Computed properties of WMoIrCo5 (Amm2)

The starting structure is that of WCo3 (P6_3/mmc), with 1/2 of the W replaced by Mo and 1/6 of the Co replaced by Ir in one ordered arrangement.

Method
We optimised the atoms and lattice with plane-wave r2SCAN in VASP, keeping the symmetry. For comparison we relaxed it with PBEsol (VASP) and the machine-learned potential PET-OMat-S.

Computing times, on virtual CPUs of a shared Intel Xeon server
Method | k-points | One run
r2SCAN (VASP) | 9×8×8 | not given
r2SCAN (GPAW) | 9×8×8 | 14 min on 8 CPUs
PBEsol (VASP) | 9×8×8 | not given
MS2 (VASP) | 9×8×8 | not given
PET-OMat-S | n/a | under 1 s on 1 CPU
One run is the wall time to compute the 8-atom cell from scratch, at fixed geometry with those k-points, plus any analysis of its bands, orbitals and charges, which differs between methods.

r2SCAN tends to overstate a metal's moments. The spins were started parallel, and another order may lie lower.

Properties
Formation energy (eV/atom): r2SCAN gives 0.004, PBEsol gives −0.153, PET-OMat-S gives −0.126
Spin moment per atom (μB): r2SCAN gives 0.46, PBEsol gives 0.18
Volume per atom (Å³): r2SCAN gives 12.05, PBEsol gives 11.74, PET-OMat-S gives 12.14
Bulk modulus (GPa): PET-OMat-S gives 255

It has no band gap in r2SCAN, and the states at the Fermi level are mainly Co d. All-electron LDA in the program FLEUR disagrees on the spin moment per atom, giving 0.00 μB. LDA in the program GPAW disagrees on the spin moment per atom, giving 0.00 μB.

Stability
At 0 K, PET-OMat-S finds no imaginary vibration in a supercell of 64 atoms.

Structure
{"space_group": "Amm2 (No. 38)", "abc_angstrom": [4.173, 5.193, 8.898], "angles": [90, 90, 90], "sites": [["Co", "4e", 0.5, 0.2477, 0.4211], ["Co", "4d", 0, 0.2442, 0.0821], ["Co", "2b", 0.5, 0, 0.1633], ["Mo", "2a", 0, 0, 0.3321], ["W", "2b", 0.5, 0, 0.6604], ["Ir", "2a", 0, 0, 0.8379]]}